La2NiPtCu4 (Pc)

La2NiPtCu4 was derived from BaNiCu2 (R3m) by replacing Ba by La, then making a 2 + 2 superlattice of Ni and Pt (11-20) planes.

Structure relaxed by r2SCAN in the program VASP. Relaxed separately: PBEsol (VASP) and the machine-learned potential PET-OMat-S.

Computing times, on virtual CPUs of a shared Intel Xeon server
Method | k-points | One run
r2SCAN (VASP) | 6×5×4 | 9.4 min on 16 CPUs
PBEsol (VASP) | 6×5×4 | 3.6 min on 16 CPUs
PET-OMat-S | n/a | under 1 s on 1 CPU
One run is the wall time to compute the 16-atom cell from scratch, at fixed geometry with those k-points, plus any analysis of its bands, orbitals and charges, which differs between methods.

The properties listed below are for a state with no moment on Ni. The density of states is a broadened average over interpolated bands, and can be 20% or more from the value at the Fermi level itself.

data_La2NiPtCu4
_symmetry_space_group_name_H-M 'Pc'
_symmetry_Int_Tables_number 7
_cell_length_a 5.441
_cell_length_b 8.446
_cell_length_c 7.318
_cell_angle_alpha 90
_cell_angle_beta 116.67
_cell_angle_gamma 90
loop_
_atom_site_label
_atom_site_fract_x
_atom_site_fract_y
_atom_site_fract_z
Pt1 0.377 0.3743 0.2926
Ni1 0.4185 0.1228 0.8053
Cu1 0.4986 0.6322 0.4952
Cu2 0.4936 0.1193 0.5017
Cu3 0.5986 0.6286 0.2
Cu4 0.5932 0.1224 0.198
La1 0.0039 0.6253 0.0019
La2 0.001 0.124 0.0002

Property | Method and value
Formation energy (eV/atom) | r2SCAN gives −0.371, PBEsol gives −0.318, PET-OMat-S gives −0.357
Volume per atom (Å³) | r2SCAN gives 18.78, PBEsol gives 18.23, PET-OMat-S gives 19.01
Bulk modulus (GPa) | PET-OMat-S gives 79
Density of states within 0.4 eV of E_F (states/eV per atom) | r2SCAN gives 0.49, PBEsol gives 0.52

It has no band gap in r2SCAN.

At 0 K, PET-OMat-S finds no imaginary vibration in a supercell of 64 atoms.